Relaxed structures: V5Al2

Films of V5Al2 with (100) faces were cut to different thicknesses. Each has the bulk's composition, and bare surfaces. Indices refer to the conventional cell of the ordered crystal (C2/m). On the cubic axes of the simpler crystal in which Al and V aren't told apart, (100) is of the type {210}. The in-plane lattice was held at the bulk's, and all atoms relaxed.

The (100) surface of V5Al2 (C2/m), 4.6 Å film, relaxed in r2SCAN:
7
Lattice="3.1716 0 0 0 6.6868 0 0 0 16.5864" pbc="T T F"
V 0 5.055 6.686
Al 0 1.196 7.186
V 1.586 3.377 7.401
V 1.586 6.084 8.293
V 1.586 2.103 9.185
Al 0 4.284 9.4
V 0 0.425 9.9

The (100) surface of V5Al2 (C2/m), 4.6 Å film, relaxed in PBEsol:
7
Lattice="3.1315 0 0 0 6.6799 0 0 0 16.5864" pbc="T T F"
V 0 5.06 6.7
Al 0 1.196 7.177
V 1.566 3.385 7.409
V 1.566 6.077 8.293
V 1.566 2.09 9.178
Al 0 4.279 9.409
V 0 0.415 9.886

The (100) surface of V5Al2 (C2/m), 9.1 Å film, relaxed in r2SCAN:
14
Lattice="3.1716 0 0 0 6.6868 0 0 0 21.1439" pbc="T T F"
V 0 4.916 6.639
Al 0 1.121 7.325
V 1.586 3.21 7.32
V 1.586 5.922 8.186
Al 0 4.092 9.202
V 1.586 1.989 9.496
V 0 0.015 10.013
V 1.586 4.862 11.131
V 0 2.889 11.647
Al 1.586 0.785 11.942
V 0 5.642 12.958
V 0 1.668 13.823
Al 1.586 3.757 13.819
V 1.586 6.648 14.504

The (100) surface of V5Al2 (C2/m), 9.1 Å film, relaxed in PBEsol:
14
Lattice="3.1315 0 0 0 6.6799 0 0 0 21.1439" pbc="T T F"
V 0 4.877 6.667
Al 0 1.09 7.293
V 1.566 3.19 7.371
V 1.566 5.901 8.199
Al 0 4.087 9.228
V 1.566 1.974 9.481
V 0 0.02 9.994
V 1.566 4.853 11.15
V 0 2.898 11.663
Al 1.566 0.785 11.916
V 0 5.651 12.945
V 0 1.682 13.773
Al 1.566 3.782 13.85
V 1.566 6.675 14.477

The (100) surface of V5Al2 (C2/m), 13.7 Å film, relaxed in r2SCAN:
21
Lattice="3.1716 0 0 0 6.6868 0 0 0 25.7014" pbc="T T F"
V 0 5.022 6.648
V 1.586 3.289 7.249
Al 0 1.204 7.425
V 1.586 5.973 8.221
Al 0 4.104 9.146
V 1.586 2.026 9.574
V 0 0.018 10.081
V 1.586 4.842 11.079
V 0 2.827 11.501
Al 1.586 0.779 12.099
V 0 5.481 12.851
Al 1.586 3.495 13.603
V 0 1.447 14.2
V 1.586 6.119 14.623
V 0 4.256 15.62
V 1.586 2.248 16.127
Al 0 0.17 16.555
V 1.586 4.988 17.481
Al 0 3.071 18.276
V 1.586 0.985 18.453
V 0 5.939 19.053

The (100) surface of V5Al2 (C2/m), 13.7 Å film, relaxed in PBEsol:
21
Lattice="3.1315 0 0 0 6.6799 0 0 0 25.7014" pbc="T T F"
V 0 4.97 6.688
V 1.566 3.253 7.312
Al 0 1.154 7.395
V 1.566 5.938 8.246
Al 0 4.089 9.185
V 1.566 2.003 9.562
V 0 0.015 10.068
V 1.566 4.82 11.104
V 0 2.818 11.517
Al 1.566 0.769 12.091
V 0 5.475 12.851
Al 1.566 3.501 13.611
V 0 1.452 14.185
V 1.566 6.13 14.598
V 0 4.255 15.633
V 1.566 2.267 16.14
Al 0 0.181 16.517
V 1.566 5.012 17.456
Al 0 3.116 18.306
V 1.566 1.017 18.39
V 0 5.98 19.013
